Crystal record: InPGe (P63/mmc)

InPGe was built from InBC (P63/mmc; itself made from LiBC by substitution) by replacing C by Ge, then replacing B by P.

VASP relaxed the cell in PBEsol, with PBE PAW potentials (P, Ge_d, In_d), a 520 eV cutoff, Gaussian smearing of 0.1 eV. A copy was also relaxed with r2SCAN+SOC (our DFT code), the machine-learned potential PET-OMat-S and PBE (our DFT code).

Computing times, on virtual CPUs of a shared Intel Xeon (Granite Rapids) server
Method | k-points | One run
PBEsol (VASP) | 12×12×4 | not given
PBE (our DFT code) | 12×12×4 | 14 s on 1 CPU
r2SCAN+SOC (our DFT code) | 12×12×4 | 1.9 min on 4 CPUs
PET-OMat-S | n/a | under 1 s on 1 CPU
One run is the wall time to compute the 6-atom cell from scratch, at fixed geometry with those k-points, plus any analysis of its bands, orbitals and charges, which differs between methods.

The cell's proportions changed by 67% as it relaxed. A machine-learned potential finds that this structure, once disturbed, distorts and gains at least 185 meV per atom. The density of states is a broadened average over interpolated bands, and can be 20% or more from the value at the Fermi level itself. The formation energy's elemental references include orthorhombic P.

The crystal is hexagonal (P63/mmc). Its primitive cell in extended XYZ format, in Å:
6
Lattice="4.3702 0 0 -2.1851 3.7847 0 0 0 7.5676" pbc="T T T"
P 0 2.523 1.892
P 2.185 1.262 5.676
Ge 0 2.523 5.676
Ge 2.185 1.262 1.892
In 0 0 0
In 0 0 3.784

Formation energy (eV/atom): PBEsol gives 0.288, PET-OMat-S gives 0.281, PBE gives 0.296
Volume per atom (Å³): PBEsol gives 20.86, r2SCAN+SOC gives 22.53, PET-OMat-S gives 23.04, PBE gives 23.22
Density of states at E_F (states/eV per atom): PBEsol gives 0.43, r2SCAN+SOC gives 0.41, PBE gives 0.41

It has no band gap in PBEsol. With 15×15×5 k-points in place of 12×12×4, PBEsol gives a density of states at E_F of 0.48 states/eV per atom.

At 0 K, PBEsol in our DFT code finds it unstable, with imaginary vibration at the zone centre (down to 83i cm⁻¹). In PBEsol it is unstable against its elements.